Relaxed structures: EuTaO4

In EuTaO4, one O atom in 16 (3-fold site) was replaced by N, F or Cl. All runs used one cell of 24 atoms, in which the atoms and the lattice relaxed.

EuTaO4 (C2/c), spin-polarized, relaxed in r2SCAN:
{"group": "C2/c", "cell": {"a": 7.079, "b": 11.074, "c": 5.104, "beta": 130.3}, "sites": [["Eu", "4e", 0, 0.131, 0.25], ["O", "8f", 0.1551, 0.2904, 0.6639], ["O", "8f", 0.2372, 0.4696, 0.205], ["Ta", "4e", 0, 0.399, 0.75]]}

EuTaO4 (C2/c), spin-polarized, relaxed in HSE06:
{"group": "C2/c", "cell": {"a": 7.056, "b": 11.085, "c": 5.09, "beta": 130.13}, "sites": [["Eu", "4e", 0, 0.1318, 0.25], ["O", "8f", 0.1542, 0.2918, 0.6623], ["O", "8f", 0.237, 0.4693, 0.2068], ["Ta", "4e", 0, 0.4003, 0.75]]}

N substituting for O (3-fold site) in EuTaO4 (C2/c), 1 in 16, spin-polarized, relaxed in PBEsol:
24
Lattice="-0.2229 -5.5247 -3.9085 -0.2581 5.5008 -3.8722 7.051 -0.0223 -0.0051" pbc="T T T"
O 4.009 -0.36 -6.975
Ta 2.223 1.06 -6.828
O 0.417 -0.349 -6.643
N 1.985 -2.396 -5.184
O 5.477 3.16 -5.193
O 2.365 0.279 -5.031
Eu 4.101 -1.501 -4.873
Ta 0.553 -1.063 -4.841
Eu 0.57 4.04 -4.846
O 5.827 0.301 -4.701
O 6.267 -2.347 -4.539
O 2.721 3.169 -4.531
O 3.86 -3.218 -3.264
O 0.318 2.305 -3.245
O 0.723 -0.322 -3.06
Eu 6 -4.086 -2.938
Ta 5.982 1.075 -2.909
Eu 2.47 1.445 -2.929
O 4.196 -0.352 -2.757
O 1.113 -3.203 -2.624
O 4.619 2.307 -2.594
O 6.143 0.311 -1.126
Ta 4.365 -1.12 -0.981
O 2.535 0.312 -0.817

N substituting for O (3-fold site) in EuTaO4 (C2/c), 1 in 16, spin-polarized, relaxed in r2SCAN:
24
Lattice="-0.2238 -5.5723 -3.9219 -0.2598 5.5382 -3.8713 7.1178 -0.0228 -0.0069" pbc="T T T"
O 4.075 -0.38 -7.006
Ta 2.249 1.074 -6.837
O 0.401 -0.378 -6.634
N 1.992 -2.407 -5.194
O 5.532 3.194 -5.207
O 2.401 0.279 -5.063
Eu 4.152 -1.492 -4.872
Ta 0.55 -1.1 -4.844
Eu 0.578 4.074 -4.85
O 5.862 0.31 -4.694
O 6.323 -2.361 -4.533
O 2.749 3.205 -4.531
O 3.897 -3.264 -3.268
O 0.315 2.303 -3.272
O 0.748 -0.341 -3.078
Eu 6.06 -4.132 -2.951
Ta 6.037 1.101 -2.916
Eu 2.491 1.424 -2.945
O 4.221 -0.362 -2.738
O 1.131 -3.241 -2.648
O 4.668 2.31 -2.6
O 6.227 0.323 -1.144
Ta 4.411 -1.147 -0.98
O 2.537 0.326 -0.798

N substituting for O (3-fold site) in EuTaO4 (C2/c), 1 in 16, spin-polarized, relaxed in HSE06:
24
Lattice="-0.2287 -5.579 -3.9181 -0.2628 5.5434 -3.8656 7.0938 -0.0217 0.0017" pbc="T T T"
O 4.052 -0.392 -6.98
Ta 2.233 1.065 -6.822
O 0.4 -0.381 -6.633
N 1.972 -2.39 -5.193
O 5.507 3.216 -5.2
O 2.386 0.291 -5.049
Eu 4.139 -1.504 -4.856
Ta 0.551 -1.099 -4.842
Eu 0.573 4.07 -4.842
O 5.829 0.321 -4.691
O 6.289 -2.344 -4.507
O 2.736 3.221 -4.509
O 3.885 -3.286 -3.264
O 0.305 2.288 -3.288
O 0.736 -0.342 -3.066
Eu 6.037 -4.129 -2.94
Ta 6.016 1.088 -2.911
Eu 2.48 1.429 -2.93
O 4.202 -0.366 -2.74
O 1.124 -3.258 -2.638
O 4.648 2.295 -2.58
O 6.194 0.326 -1.129
Ta 4.393 -1.134 -0.971
O 2.54 0.327 -0.802

F substituting for O (3-fold site) in EuTaO4 (C2/c), 1 in 16, spin-polarized, relaxed in PBEsol:
24
Lattice="-0.2597 -5.5704 -3.9627 -0.2674 5.5255 -3.8982 7.04 -0.0049 0.0375" pbc="T T T"
O 3.966 -0.393 -7.014
Ta 2.19 1.016 -6.883
O 0.381 -0.373 -6.728
F 1.862 -2.352 -5.289
O 5.432 3.192 -5.197
O 2.295 0.214 -5.068
Eu 4.102 -1.504 -4.885
Ta 0.424 -0.946 -4.882
Eu 0.554 4.027 -4.875
O 5.873 0.306 -4.705
O 6.279 -2.344 -4.578
O 2.714 3.191 -4.533
O 3.802 -3.259 -3.328
O 0.291 2.285 -3.255
O 0.704 -0.35 -3.078
Eu 5.976 -4.078 -2.956
Eu 2.443 1.385 -2.983
O 4.218 -0.351 -2.77
Ta 5.941 1.099 -2.844
O 1.116 -3.26 -2.64
O 4.57 2.309 -2.528
O 6.129 0.348 -1.09
Ta 4.342 -1.103 -0.953
O 2.553 0.345 -0.817

F substituting for O (3-fold site) in EuTaO4 (C2/c), 1 in 16, spin-polarized, relaxed in r2SCAN:
24
Lattice="-0.2635 -5.6103 -3.9736 -0.2711 5.5654 -3.9095 7.0967 -0.0048 0.0406" pbc="T T T"
O 4.005 -0.402 -7.05
Ta 2.201 1.035 -6.902
O 0.371 -0.384 -6.734
F 1.872 -2.358 -5.305
O 5.468 3.226 -5.205
O 2.315 0.224 -5.098
Eu 4.124 -1.511 -4.899
Ta 0.419 -0.959 -4.894
Eu 0.556 4.062 -4.887
O 5.924 0.307 -4.702
O 6.33 -2.346 -4.585
O 2.737 3.228 -4.545
O 3.824 -3.293 -3.331
O 0.286 2.289 -3.259
O 0.726 -0.365 -3.1
Eu 6.022 -4.113 -2.964
Eu 2.461 1.395 -2.986
Ta 5.988 1.115 -2.85
O 4.244 -0.358 -2.76
O 1.125 -3.295 -2.651
O 4.615 2.314 -2.537
O 6.193 0.36 -1.107
Ta 4.376 -1.122 -0.955
O 2.56 0.356 -0.804

F substituting for O (3-fold site) in EuTaO4 (C2/c), 1 in 16, spin-polarized, relaxed in HSE06:
24
Lattice="-0.2664 -5.626 -3.9783 -0.279 5.5791 -3.9112 7.0869 -0.008 0.0509" pbc="T T T"
O 3.975 -0.399 -7.057
Ta 2.184 1.021 -6.906
O 0.355 -0.397 -6.747
F 1.851 -2.357 -5.311
O 5.459 3.255 -5.204
O 2.282 0.223 -5.1
Eu 4.11 -1.529 -4.895
Ta 0.41 -0.951 -4.896
Eu 0.548 4.065 -4.887
O 5.923 0.314 -4.699
O 6.328 -2.346 -4.566
O 2.72 3.256 -4.547
O 3.814 -3.327 -3.315
O 0.281 2.282 -3.279
O 0.715 -0.378 -3.094
Eu 6.011 -4.118 -2.96
Eu 2.456 1.4 -2.991
Ta 5.98 1.103 -2.841
O 4.252 -0.354 -2.747
O 1.12 -3.323 -2.636
O 4.614 2.3 -2.543
O 6.191 0.364 -1.09
Ta 4.371 -1.114 -0.949
O 2.549 0.352 -0.804

Cl substituting for O (3-fold site) in EuTaO4 (C2/c), 1 in 16, spin-polarized, relaxed in PBEsol:
24
Lattice="-0.1926 -5.7195 -4.0424 -0.3491 5.599 -3.8605 7.1305 -0.0995 0.045" pbc="T T T"
O 4.028 -0.528 -7.048
Ta 2.198 0.902 -6.948
O 0.336 -0.446 -6.812
Cl 1.803 -2.743 -5.203
O 5.469 3.225 -5.203
O 2.297 0.068 -5.149
Eu 4.195 -1.609 -4.928
Ta 0.315 -0.833 -4.917
Eu 0.548 4.022 -4.85
O 5.889 0.281 -4.737
O 6.307 -2.375 -4.574
O 2.746 3.165 -4.517
O 3.916 -3.458 -3.343
O 0.282 2.239 -3.314
O 0.712 -0.379 -3.094
Eu 2.508 1.241 -3.112
Eu 6.11 -4.193 -3.032
O 4.31 -0.431 -2.79
Ta 5.973 1.051 -2.821
O 1.199 -3.497 -2.536
O 4.627 2.274 -2.521
O 6.208 0.34 -1.076
Ta 4.437 -1.175 -0.942
O 2.654 0.216 -0.826

Cl substituting for O (3-fold site) in EuTaO4 (C2/c), 1 in 16, spin-polarized, relaxed in r2SCAN:
24
Lattice="-0.1849 -5.768 -4.0538 -0.3534 5.6403 -3.8617 7.204 -0.1067 0.0371" pbc="T T T"
O 4.131 -0.562 -7.085
Ta 2.204 0.939 -6.954
O 0.321 -0.447 -6.803
Cl 1.838 -2.742 -5.25
O 2.333 0.084 -5.185
O 5.513 3.247 -5.198
Eu 4.251 -1.626 -4.938
Ta 0.315 -0.86 -4.918
Eu 0.543 4.067 -4.845
O 5.964 0.258 -4.733
O 6.381 -2.4 -4.587
O 2.771 3.195 -4.523
O 3.956 -3.501 -3.346
O 0.273 2.238 -3.325
Eu 6.168 -4.275 -3.056
O 0.758 -0.406 -3.117
Eu 2.537 1.236 -3.115
O 4.349 -0.439 -2.78
Ta 6.033 1.063 -2.834
O 1.21 -3.512 -2.577
O 4.683 2.27 -2.523
O 6.314 0.344 -1.11
Ta 4.48 -1.21 -0.944
O 2.664 0.224 -0.798

Cl substituting for O (3-fold site) in EuTaO4 (C2/c), 1 in 16, spin-polarized, relaxed in HSE06:
24
Lattice="-0.188 -5.785 -4.0595 -0.3596 5.6535 -3.8623 7.1913 -0.1092 0.0464" pbc="T T T"
O 4.092 -0.561 -7.091
Ta 2.187 0.922 -6.96
O 0.307 -0.47 -6.807
Cl 1.828 -2.751 -5.259
O 2.297 0.082 -5.184
O 5.507 3.28 -5.186
Eu 4.239 -1.641 -4.934
Ta 0.314 -0.861 -4.914
Eu 0.538 4.068 -4.838
O 5.961 0.26 -4.73
O 6.378 -2.401 -4.563
O 2.753 3.222 -4.533
O 3.943 -3.538 -3.336
O 0.269 2.24 -3.342
Eu 6.153 -4.287 -3.054
O 0.744 -0.414 -3.108
Eu 2.533 1.243 -3.12
O 4.352 -0.433 -2.766
Ta 6.027 1.054 -2.828
O 1.202 -3.539 -2.588
O 4.683 2.259 -2.533
O 6.302 0.356 -1.095
Ta 4.472 -1.201 -0.94
O 2.643 0.22 -0.796
